Relaxed structures: CaMgZn4As4

In CaMgZn4As4, one Ca atom in 4 was replaced by Na or Lu. All runs used one cell of 40 atoms, in which the atoms and the lattice relaxed.

Na substituting for Ca in CaMgZn4As4 (P2/m), 1 in 4, relaxed in PBEsol:
{"group": "P-1", "cell": {"a": 9.775, "b": 9.803, "c": 10.629, "alpha": 116.67, "beta": 116.6, "gamma": 91.51}, "sites": [["As", "2i", 0.0537, 0.7085, 0], ["As", "2i", 0.0921, 0.9189, 0.7496], ["As", "2i", 0.1593, 0.3315, 0.7503], ["As", "2i", 0.1945, 0.5411, 0.4982], ["As", "2i", 0.3037, 0.957, 0.4982], ["As", "2i", 0.3425, 0.1693, 0.2504], ["As", "2i", 0.409, 0.5812, 0.2496], ["As", "2i", 0.4475, 0.792, 0], ["Ca", "1e", 0.5, 0.5, 0], ["Ca", "2i", 0.2491, 0.2491, 0.4981], ["Mg", "2i", 0.1254, 0.6282, 0.7521], ["Mg", "2i", 0.3733, 0.8761, 0.2479], ["Na", "1a", 0, 0, 0], ["Zn", "2i", 0.0286, 0.8599, 0.2477], ["Zn", "2i", 0.108, 0.7787, 0.4997], ["Zn", "2i", 0.14, 0.4729, 0.9999], ["Zn", "2i", 0.2191, 0.3878, 0.2477], ["Zn", "2i", 0.2779, 0.1075, 0.7482], ["Zn", "2i", 0.357, 0.0267, 0.0001], ["Zn", "2i", 0.3917, 0.721, 0.4996], ["Zn", "2i", 0.4703, 0.6406, 0.7482]]}

Lu substituting for Ca in CaMgZn4As4 (P2/m), 1 in 4, relaxed in PBEsol:
{"group": "P-1", "cell": {"a": 9.76, "b": 9.8, "c": 10.556, "alpha": 115.92, "beta": 115.81, "gamma": 93.34}, "sites": [["As", "2i", 0.0549, 0.7141, 0], ["As", "2i", 0.0864, 0.914, 0.7542], ["As", "2i", 0.1574, 0.3315, 0.7503], ["As", "2i", 0.2009, 0.5426, 0.5029], ["As", "2i", 0.302, 0.9603, 0.5029], ["As", "2i", 0.3322, 0.1598, 0.2458], ["As", "2i", 0.4071, 0.5813, 0.2497], ["As", "2i", 0.4483, 0.7909, 0], ["Ca", "1e", 0.5, 0.5, 0], ["Ca", "2i", 0.2517, 0.2517, 0.5033], ["Lu", "1a", 0, 0, 0], ["Mg", "2i", 0.1259, 0.6201, 0.7479], ["Mg", "2i", 0.378, 0.8722, 0.2521], ["Zn", "2i", 0.0312, 0.8644, 0.2507], ["Zn", "2i", 0.1074, 0.7729, 0.5024], ["Zn", "2i", 0.1405, 0.4751, 0], ["Zn", "2i", 0.2196, 0.3863, 0.2507], ["Zn", "2i", 0.2766, 0.111, 0.7523], ["Zn", "2i", 0.3574, 0.0222, 0], ["Zn", "2i", 0.3949, 0.7294, 0.5023], ["Zn", "2i", 0.4757, 0.6412, 0.7523]]}
